Co3Pt2Cu3Al8 (Pmm2)

The starting structure is that of PtNi3Al4 (P4/mmm), with Ni replaced by equal parts of Co and Cu in one ordered arrangement.

How was it computed?
We optimised the atoms and lattice with plane-wave PBEsol in VASP, keeping the symmetry. We then ran r2SCAN (VASP) on the result. For comparison we relaxed it with the machine-learned potential SevenNet-0.

Computing times, on virtual CPUs of a shared Intel Xeon server
Method | k-points | One run
PBEsol (VASP) | 11×5×3 | 2.5 min on 16 CPUs
r2SCAN (VASP) | 11×5×3 | 20 min on 8 CPUs
SevenNet-0 | n/a | under 1 s on 1 CPU
One run is the wall time to compute the 16-atom cell from scratch, at fixed geometry with those k-points, plus any analysis of its bands, orbitals and charges, which differs between methods.

The density of states is a broadened average over interpolated bands, and can be 20% or more from the value at the Fermi level itself. Bulk Co3Pt2Cu3Al8 was computed with parallel spins. At its relaxed geometry under PBEsol, one antiparallel start ends about 25 meV per magnetic atom higher, and no other order was tried.

What does the calculation predict?
Property | Method and value
Formation energy (eV/atom) | PBEsol gives −0.549, SevenNet-0 gives −0.579
Spin moment per atom (μB) | PBEsol gives 0.07, r2SCAN gives 0.13
Volume per atom (Å³) | PBEsol gives 12.65, SevenNet-0 gives 13.08
Density of states within 0.4 eV of E_F (states/eV per atom) | PBEsol gives 0.38, r2SCAN gives 0.29

It has no band gap in PBEsol. The force field EAM has no result, as it relaxes the parent to another structure.

What is known of its stability?
At 0 K, SevenNet-0 finds a vibration that is very soft or unstable.

Where are the atoms?
data_Co3Pt2Cu3Al8
_symmetry_space_group_name_H-M 'Pmm2'
_symmetry_Int_Tables_number 25
_cell_length_a 2.909
_cell_length_b 5.911
_cell_length_c 11.767
_cell_angle_alpha 90
_cell_angle_beta 90
_cell_angle_gamma 90
loop_
_atom_site_label
_atom_site_fract_x
_atom_site_fract_y
_atom_site_fract_z
Al1 0 0.2447 0.1442
Al2 0 0.255 0.8687
Al3 0 0.2568 0.6138
Al4 0 0.2607 0.3741
Co1 0.5 0 0.261
Co2 0.5 0.5 0.4983
Co3 0.5 0.5 0.2559
Cu1 0.5 0 0.7402
Cu2 0.5 0 0.4946
Cu3 0.5 0.5 0.7392
Pt1 0.5 0 0.9995
Pt2 0.5 0.5 0.0097